Relaxed structures: MgSnTe2

In MgSnTe2 at 2 GPa, every Te atom was replaced by S or Se. Each began in the structure of MgSnTe2, and the atoms and the lattice relaxed at 2 GPa within its symmetry.

MgSnTe2 (R-3m), at 2 GPa, relaxed in SOGGA (VASP):
{"group": "R-3m", "cell": {"a": 4.25, "c": 41.625}, "sites": [["Mg", "6c", 0, 0, 0.1275], ["Sn", "6c", 0, 0, 0.3774], ["Te", "3a", 0, 0, 0], ["Te", "3b", 0, 0, 0.5], ["Te", "6c", 0, 0, 0.2442]]}

MgSnTe2 (R-3m), at 2 GPa, relaxed in r2SCAN+SOC (our DFT code):
{"group": "R-3m", "cell": {"a": 4.305, "c": 42.392}, "sites": [["Mg", "6c", 0, 0, 0.1275], ["Sn", "6c", 0, 0, 0.3775], ["Te", "3a", 0, 0, 0], ["Te", "3b", 0, 0, 0.5], ["Te", "6c", 0, 0, 0.2438]]}

MgSnTe2 (R-3m), at 2 GPa, relaxed in HISS (our DFT code):
{"group": "R-3m", "cell": {"a": 4.295, "c": 42.21}, "sites": [["Mg", "6c", 0, 0, 0.1275], ["Sn", "6c", 0, 0, 0.3775], ["Te", "3a", 0, 0, 0], ["Te", "3b", 0, 0, 0.5], ["Te", "6c", 0, 0, 0.244]]}

MgSnTe2 (R-3m), at 2 GPa, relaxed in LDA (SIESTA):
{"group": "R-3m", "cell": {"a": 4.257, "c": 41.679}, "sites": [["Mg", "6c", 0, 0, 0.1275], ["Sn", "6c", 0, 0, 0.3776], ["Te", "3a", 0, 0, 0], ["Te", "3b", 0, 0, 0.5], ["Te", "6c", 0, 0, 0.2437]]}

MgSnS2 (R-3m), at 2 GPa, relaxed in r2SCAN (our DFT code):
{"group": "R-3m", "cell": {"a": 3.841, "c": 38.722}, "sites": [["Mg", "6c", 0, 0, 0.1292], ["S", "3a", 0, 0, 0], ["S", "3b", 0, 0, 0.5], ["S", "6c", 0, 0, 0.2405], ["Sn", "6c", 0, 0, 0.3791]]}

MgSnS2 (R-3m), at 2 GPa, relaxed in PBEsol (our DFT code):
{"group": "R-3m", "cell": {"a": 3.816, "c": 38.341}, "sites": [["Mg", "6c", 0, 0, 0.1291], ["S", "3a", 0, 0, 0], ["S", "3b", 0, 0, 0.5], ["S", "6c", 0, 0, 0.2407], ["Sn", "6c", 0, 0, 0.379]]}

MgSnS2 (R-3m), at 2 GPa, relaxed in HSE06 (our DFT code):
{"group": "R-3m", "cell": {"a": 3.84, "c": 38.606}, "sites": [["Mg", "6c", 0, 0, 0.1293], ["S", "3a", 0, 0, 0], ["S", "3b", 0, 0, 0.5], ["S", "6c", 0, 0, 0.2405], ["Sn", "6c", 0, 0, 0.3792]]}

MgSnS2 (R-3m), at 2 GPa, relaxed in HISS (our DFT code):
{"group": "R-3m", "cell": {"a": 3.838, "c": 38.533}, "sites": [["Mg", "6c", 0, 0, 0.1292], ["S", "3a", 0, 0, 0], ["S", "3b", 0, 0, 0.5], ["S", "6c", 0, 0, 0.2406], ["Sn", "6c", 0, 0, 0.3791]]}

MgSnS2 (R-3m), at 2 GPa, relaxed in LDA (SIESTA):
{"group": "R-3m", "cell": {"a": 3.812, "c": 38.146}, "sites": [["Mg", "6c", 0, 0, 0.1292], ["S", "3a", 0, 0, 0], ["S", "3b", 0, 0, 0.5], ["S", "6c", 0, 0, 0.2404], ["Sn", "6c", 0, 0, 0.3791]]}

MgSnSe2 (R-3m), at 2 GPa, relaxed in r2SCAN (our DFT code):
{"group": "R-3m", "cell": {"a": 4.016, "c": 40.064}, "sites": [["Mg", "6c", 0, 0, 0.1286], ["Se", "3a", 0, 0, 0], ["Se", "3b", 0, 0, 0.5], ["Se", "6c", 0, 0, 0.2416], ["Sn", "6c", 0, 0, 0.3785]]}

MgSnSe2 (R-3m), at 2 GPa, relaxed in PBEsol (our DFT code):
{"group": "R-3m", "cell": {"a": 3.992, "c": 39.625}, "sites": [["Mg", "6c", 0, 0, 0.1285], ["Se", "3a", 0, 0, 0], ["Se", "3b", 0, 0, 0.5], ["Se", "6c", 0, 0, 0.2419], ["Sn", "6c", 0, 0, 0.3784]]}

MgSnSe2 (R-3m), at 2 GPa, relaxed in SOGGA (VASP):
{"group": "R-3m", "cell": {"a": 3.974, "c": 39.479}, "sites": [["Mg", "6c", 0, 0, 0.1285], ["Se", "3a", 0, 0, 0], ["Se", "3b", 0, 0, 0.5], ["Se", "6c", 0, 0, 0.242], ["Sn", "6c", 0, 0, 0.3784]]}

MgSnSe2 (R-3m), at 2 GPa, relaxed in r2SCAN+SOC (our DFT code):
{"group": "R-3m", "cell": {"a": 4.015, "c": 40.061}, "sites": [["Mg", "6c", 0, 0, 0.1286], ["Se", "3a", 0, 0, 0], ["Se", "3b", 0, 0, 0.5], ["Se", "6c", 0, 0, 0.2416], ["Sn", "6c", 0, 0, 0.3785]]}

MgSnSe2 (R-3m), at 2 GPa, relaxed in HSE06 (our DFT code):
{"group": "R-3m", "cell": {"a": 4.015, "c": 39.943}, "sites": [["Mg", "6c", 0, 0, 0.1286], ["Se", "3a", 0, 0, 0], ["Se", "3b", 0, 0, 0.5], ["Se", "6c", 0, 0, 0.2416], ["Sn", "6c", 0, 0, 0.3786]]}

MgSnSe2 (R-3m), at 2 GPa, relaxed in HISS (our DFT code):
{"group": "R-3m", "cell": {"a": 4.013, "c": 39.883}, "sites": [["Mg", "6c", 0, 0, 0.1286], ["Se", "3a", 0, 0, 0], ["Se", "3b", 0, 0, 0.5], ["Se", "6c", 0, 0, 0.2418], ["Sn", "6c", 0, 0, 0.3785]]}

MgSnSe2 (R-3m), at 2 GPa, relaxed in LDA (SIESTA):
{"group": "R-3m", "cell": {"a": 3.988, "c": 39.539}, "sites": [["Mg", "6c", 0, 0, 0.1286], ["Se", "3a", 0, 0, 0], ["Se", "3b", 0, 0, 0.5], ["Se", "6c", 0, 0, 0.2414], ["Sn", "6c", 0, 0, 0.3787]]}
